Relaxed structures: La5Pt2Sn

One point defect at a time was put into La5Pt2Sn: La vacancy (site 1 of 3); La-on-Pt antisite (site 1 of 2); Sn-on-Pt antisite (site 2 of 2). The perfect cell has 32 atoms. Its lattice was held, and the atoms relaxed.

A neutral La vacancy (site 1 of 3) in La5Pt2Sn (Fmmm), 32-atom cell, relaxed in r2SCAN:
{"group": "C2/m", "cell": {"a": 11.703, "b": 13.954, "c": 11.702, "beta": 90.0}, "sites": [["La", "2b", 0, 0.5, 0], ["La", "2c", 0, 0, 0.5], ["La", "2d", 0, 0.5, 0.5], ["La", "8j", 0.0871, 0.1321, 0.7656], ["La", "8j", 0.0876, 0.3615, 0.2521], ["La", "8j", 0.2333, 0.1316, 0.0851], ["La", "8j", 0.2483, 0.3612, 0.5895], ["Pt", "4i", 0.1143, 0.5, 0.749], ["Pt", "4i", 0.1179, 0, 0.2622], ["Pt", "4i", 0.2389, 0.5, 0.1193], ["Pt", "4i", 0.2495, 0.5, 0.3871], ["Sn", "4g", 0, 0.2589, 0], ["Sn", "4h", 0, 0.2478, 0.5]]}

A neutral La vacancy (site 1 of 3) in La5Pt2Sn (Fmmm), 32-atom cell, relaxed in PBEsol:
{"group": "C2/m", "cell": {"a": 11.503, "b": 13.722, "c": 11.499, "beta": 90.0}, "sites": [["La", "2b", 0, 0.5, 0], ["La", "2c", 0, 0, 0.5], ["La", "2d", 0, 0.5, 0.5], ["La", "8j", 0.0857, 0.1337, 0.7644], ["La", "8j", 0.0868, 0.36, 0.2526], ["La", "8j", 0.2345, 0.1331, 0.0839], ["La", "8j", 0.2478, 0.3597, 0.5885], ["Pt", "4i", 0.1164, 0.5, 0.7499], ["Pt", "4i", 0.1203, 0, 0.2613], ["Pt", "4i", 0.2397, 0.5, 0.1219], ["Pt", "4i", 0.2499, 0.5, 0.3853], ["Sn", "4g", 0, 0.2588, 0], ["Sn", "4h", 0, 0.247, 0.5]]}

A neutral La-on-Pt antisite (site 1 of 2) in La5Pt2Sn (Fmmm), 32-atom cell, relaxed in r2SCAN:
{"group": "Cmm2", "cell": {"a": 11.703, "b": 13.954, "c": 11.702}, "sites": [["La", "2a", 0, 0, 0.4083], ["La", "4d", 0.2479, 0.5, 0.9915], ["La", "4d", 0.2488, 0.5, 0.5014], ["La", "4e", 0, 0.1384, 0.9146], ["La", "4e", 0, 0.1485, 0.6009], ["La", "4e", 0, 0.3623, 0.4124], ["La", "4e", 0, 0.3635, 0.091], ["La", "8f", 0.159, 0.362, 0.7457], ["La", "8f", 0.1658, 0.1384, 0.2448], ["Pt", "2a", 0, 0, 0.1146], ["Pt", "2b", 0, 0.5, 0.6149], ["Pt", "2b", 0, 0.5, 0.8851], ["Pt", "4d", 0.1325, 0.5, 0.245], ["Pt", "4d", 0.1355, 0, 0.7559], ["Sn", "4c", 0.25, 0.25, 0.4967], ["Sn", "4c", 0.25, 0.25, 0.9982]]}

A neutral La-on-Pt antisite (site 1 of 2) in La5Pt2Sn (Fmmm), 32-atom cell, relaxed in PBEsol:
{"group": "Cmm2", "cell": {"a": 11.503, "b": 13.722, "c": 11.499}, "sites": [["La", "2a", 0, 0, 0.4023], ["La", "4d", 0.2486, 0.5, 0.9945], ["La", "4d", 0.2487, 0.5, 0.4997], ["La", "4e", 0, 0.1399, 0.9143], ["La", "4e", 0, 0.1504, 0.5988], ["La", "4e", 0, 0.3613, 0.09], ["La", "4e", 0, 0.3615, 0.4139], ["La", "8f", 0.1614, 0.3613, 0.7463], ["La", "8f", 0.1638, 0.1403, 0.2461], ["Pt", "2a", 0, 0, 0.1131], ["Pt", "2b", 0, 0.5, 0.6189], ["Pt", "2b", 0, 0.5, 0.8841], ["Pt", "4d", 0.1307, 0.5, 0.246], ["Pt", "4d", 0.1324, 0, 0.7536], ["Sn", "4c", 0.25, 0.25, 0.4968], ["Sn", "4c", 0.25, 0.25, 0.9985]]}

A neutral Sn-on-Pt antisite (site 2 of 2) in La5Pt2Sn (Fmmm), 32-atom cell, relaxed in r2SCAN:
{"group": "Amm2", "cell": {"a": 11.702, "b": 13.954, "c": 11.703}, "sites": [["La", "4c", 0.2499, 0, 0.5087], ["La", "4c", 0.2616, 0, 0.992], ["La", "4d", 0, 0.1356, 0.8871], ["La", "4d", 0, 0.1412, 0.572], ["La", "4e", 0.5, 0.1372, 0.1061], ["La", "4e", 0.5, 0.1404, 0.42], ["La", "8f", 0.1725, 0.1406, 0.2557], ["La", "8f", 0.3432, 0.1392, 0.7507], ["Pt", "2a", 0, 0, 0.3802], ["Pt", "2b", 0.5, 0, 0.6181], ["Pt", "2b", 0.5, 0, 0.8874], ["Pt", "4c", 0.1379, 0, 0.7396], ["Pt", "4c", 0.3653, 0, 0.2575], ["Sn", "2a", 0, 0, 0.1134], ["Sn", "8f", 0.2499, 0.2465, 0.0023]]}

A neutral Sn-on-Pt antisite (site 2 of 2) in La5Pt2Sn (Fmmm), 32-atom cell, relaxed in PBEsol:
{"group": "Amm2", "cell": {"a": 11.499, "b": 13.722, "c": 11.503}, "sites": [["La", "4c", 0.2467, 0, 0.5061], ["La", "4c", 0.2599, 0, 0.9907], ["La", "4d", 0, 0.1387, 0.8902], ["La", "4d", 0, 0.1429, 0.5723], ["La", "4e", 0.5, 0.1382, 0.1039], ["La", "4e", 0.5, 0.1412, 0.4235], ["La", "8f", 0.1741, 0.1421, 0.2554], ["La", "8f", 0.3409, 0.1403, 0.7502], ["Pt", "2a", 0, 0, 0.3755], ["Pt", "2b", 0.5, 0, 0.6221], ["Pt", "2b", 0.5, 0, 0.8842], ["Pt", "4c", 0.1328, 0, 0.7388], ["Pt", "4c", 0.369, 0, 0.2595], ["Sn", "2a", 0, 0, 0.1151], ["Sn", "8f", 0.2501, 0.2462, 0.0027]]}
